Trigonal VGa3O6 from first principles

The starting structure is that of CrAl3O6 (R3), with Cr replaced by V, and Al replaced by Ga.

VASP relaxed the atoms and the lattice in PBE+U, with PBE PAW potentials (O, V_pv, Ga_d), a 520 eV cutoff, Gaussian smearing of 0.05 eV, U = 3.25 eV on V d and 5×4×3 k-points along the computed cell's own vectors. r2SCAN was run once at that geometry, with no U, from the same starting spins. The spins are collinear and spin–orbit coupling is left out, so no moment has an orbital part. An atom's moment is the part within a sphere round it, so the atoms' moments needn't add up to the cell's. In a test, such moments on V to Ni lay typically 0.2 to 0.4 μB from measured ordered moments. In a test, a search of spin orders like the one below ended with antiparallel spins for three in four known antiferromagnets, and with parallel ones for seven in eight ferromagnets.

Computing times, on virtual CPUs of a shared server
Method | k-points | Work | Runs | Total CPU time
PBE+U (VASP) | 5×4×3 | 1 cell of 20 atoms, relaxed | 8 | 2 h
r2SCAN (VASP) | 5×4×3 | 1 cell of 20 atoms, fixed geometry | 1 | 58 min
A total includes any relaxation, mostly from another method's geometry, and further runs for band edges, spin states, other properties or references, whose cells and meshes can differ.

The PBE+U formation energy is against the pure elements, each relaxed by the same method but with no U on V. It includes the fitted corrections of Wang et al. (2021) that the Materials Project uses: −0.687 eV for each O and −1.700 eV for each V. In a test on known compounds, such values lay typically 0.05 eV per atom from measured enthalpies, and over 0.18 in one case of ten. It doesn't show whether the crystal is stable against other compounds.

The crystal is trigonal (R3). Its 20-atom cell in extended XYZ format, in Å:
20
Lattice="2.5482 -4.4137 0 -2.5482 -1.4712 -4.5761 5.0965 2.9425 -4.5761" pbc="T T T"
O 0.779 -4.294 -5.697
O 3.536 -2.942 -5.697
O 0.781 -1.591 -5.697
O 1.535 -0.019 -3.393
O 4.312 -1.319 -3.393
O 1.798 -0.132 -7.969
O 3.328 0.119 -5.697
O 0.988 -1.47 -1.121
O 5.877 -1.591 -5.697
O 4.083 -1.491 -7.969
O -0.784 -1.319 -3.393
O 1.798 -3.075 -3.393
V 2.548 1.471 -4.306
V 0 -2.942 -4.306
Ga 2.548 1.471 -7.196
Ga 0 0 -4.863
Ga 0 0 -1.979
Ga 2.548 -1.471 -2.619
Ga 5.096 0 -4.863
Ga 2.548 -1.471 -6.555

Spin moments in μB, in the same order of atoms:
PBE+U: 0.01 −0.01 0.01 −0.01 −0.01 −0.01 −0.01 0.01 −0.01 0.01 0.01 0.01 1.89 −1.89 0.00 0.00 0.00 0.00 0.00 0.00
r2SCAN: 0.00 0.00 0.01 0.00 0.00 0.00 0.00 0.00 −0.01 0.00 0.00 0.00 1.84 −1.84 0.00 0.00 −0.01 0.00 0.00 0.01

Net spin moment of the 20-atom cell: PBE+U gives 0.00 μB, r2SCAN gives 0.00 μB
Formation energy: PBE+U gives −2.290 eV/atom
Volume: PBE+U gives 10.29 Å³ per atom

In PBE+U the state given has antiparallel spins that cancel, and a gap at the computed k-points. Its spins started with sizes of 3 μB on V. The cell was doubled to hold this order. The crystal was first relaxed from a start with parallel spins, and two other patterns of signs were then tried at that geometry. The lower lay 2 meV per atom of V below the first state, so it was relaxed in its turn and is the one given. The first had parallel spins, with a net moment of 4.00 μB for this cell. So small a difference leaves the true order open. The relaxation kept the symmetry of the atoms and their starting spins. Any distortions of under 0.02 Å were then averaged out.